Relaxed structures: TaCuGa2

In TaCuGa2, every Ga atom was replaced by Al or Ge. Each began in the structure of TaCuGa2, and the atoms and the lattice relaxed within its symmetry.

TaCuGa2 (P4/mmm), relaxed in LDA (Quantum ESPRESSO):
{"group": "P4/mmm", "cell": {"a": 3.873, "c": 3.728}, "sites": [["Cu", "1c", 0.5, 0.5, 0], ["Ga", "2e", 0, 0.5, 0.5], ["Ta", "1a", 0, 0, 0]]}

TaCuGa2 (P4/mmm), relaxed in LAK (VASP):
{"group": "P4/mmm", "cell": {"a": 3.977, "c": 3.84}, "sites": [["Cu", "1c", 0.5, 0.5, 0], ["Ga", "2e", 0, 0.5, 0.5], ["Ta", "1a", 0, 0, 0]]}

TaCuGa2 (P4/mmm), relaxed in MS1 (VASP):
{"group": "P4/mmm", "cell": {"a": 3.908, "c": 3.771}, "sites": [["Cu", "1c", 0.5, 0.5, 0], ["Ga", "2e", 0, 0.5, 0.5], ["Ta", "1a", 0, 0, 0]]}

TaCuAl2 (P4/mmm), relaxed in LDA (Quantum ESPRESSO):
{"group": "P4/mmm", "cell": {"a": 3.892, "c": 3.739}, "sites": [["Al", "2e", 0, 0.5, 0.5], ["Cu", "1c", 0.5, 0.5, 0], ["Ta", "1a", 0, 0, 0]]}

TaCuAl2 (P4/mmm), relaxed in LAK (VASP):
{"group": "P4/mmm", "cell": {"a": 3.973, "c": 3.823}, "sites": [["Al", "2e", 0, 0.5, 0.5], ["Cu", "1c", 0.5, 0.5, 0], ["Ta", "1a", 0, 0, 0]]}

TaCuAl2 (P4/mmm), relaxed in MS1 (VASP):
{"group": "P4/mmm", "cell": {"a": 3.934, "c": 3.771}, "sites": [["Al", "2e", 0, 0.5, 0.5], ["Cu", "1c", 0.5, 0.5, 0], ["Ta", "1a", 0, 0, 0]]}

TaCuGe2 (P4/mmm), unstable to distortion according to a learned potential, relaxed in PBEsol (VASP):
{"group": "P4/mmm", "cell": {"a": 4.18, "c": 3.442}, "sites": [["Cu", "1c", 0.5, 0.5, 0], ["Ge", "2e", 0, 0.5, 0.5], ["Ta", "1a", 0, 0, 0]]}

TaCuGe2 (P4/mmm), unstable to distortion according to a learned potential, relaxed in LDA (Quantum ESPRESSO):
{"group": "P4/mmm", "cell": {"a": 4.141, "c": 3.412}, "sites": [["Cu", "1c", 0.5, 0.5, 0], ["Ge", "2e", 0, 0.5, 0.5], ["Ta", "1a", 0, 0, 0]]}

TaCuGe2 (P4/mmm), unstable to distortion according to a learned potential, relaxed in MS1 (VASP):
{"group": "P4/mmm", "cell": {"a": 4.15, "c": 3.47}, "sites": [["Cu", "1c", 0.5, 0.5, 0], ["Ge", "2e", 0, 0.5, 0.5], ["Ta", "1a", 0, 0, 0]]}

TaCuAl2 (P4/mmm), held on the lattice of TaCuGa2, relaxed in r2SCAN (VASP):
{"group": "P4/mmm", "cell": {"a": 3.926, "c": 3.783}, "sites": [["Al", "2e", 0, 0.5, 0.5], ["Cu", "1c", 0.5, 0.5, 0], ["Ta", "1a", 0, 0, 0]]}

TaCuAl2 (P4/mmm), held on the lattice of TaCuGa2, relaxed in PBEsol (VASP):
{"group": "P4/mmm", "cell": {"a": 3.912, "c": 3.766}, "sites": [["Al", "2e", 0, 0.5, 0.5], ["Cu", "1c", 0.5, 0.5, 0], ["Ta", "1a", 0, 0, 0]]}

TaCuAl2 (P4/mmm), held on the lattice of TaCuGa2, relaxed in LDA (Quantum ESPRESSO):
{"group": "P4/mmm", "cell": {"a": 3.872, "c": 3.728}, "sites": [["Al", "2e", 0, 0.5, 0.5], ["Cu", "1c", 0.5, 0.5, 0], ["Ta", "1a", 0, 0, 0]]}

TaCuAl2 (P4/mmm), held on the lattice of TaCuGa2, relaxed in MS1 (VASP):
{"group": "P4/mmm", "cell": {"a": 3.91, "c": 3.762}, "sites": [["Al", "2e", 0, 0.5, 0.5], ["Cu", "1c", 0.5, 0.5, 0], ["Ta", "1a", 0, 0, 0]]}
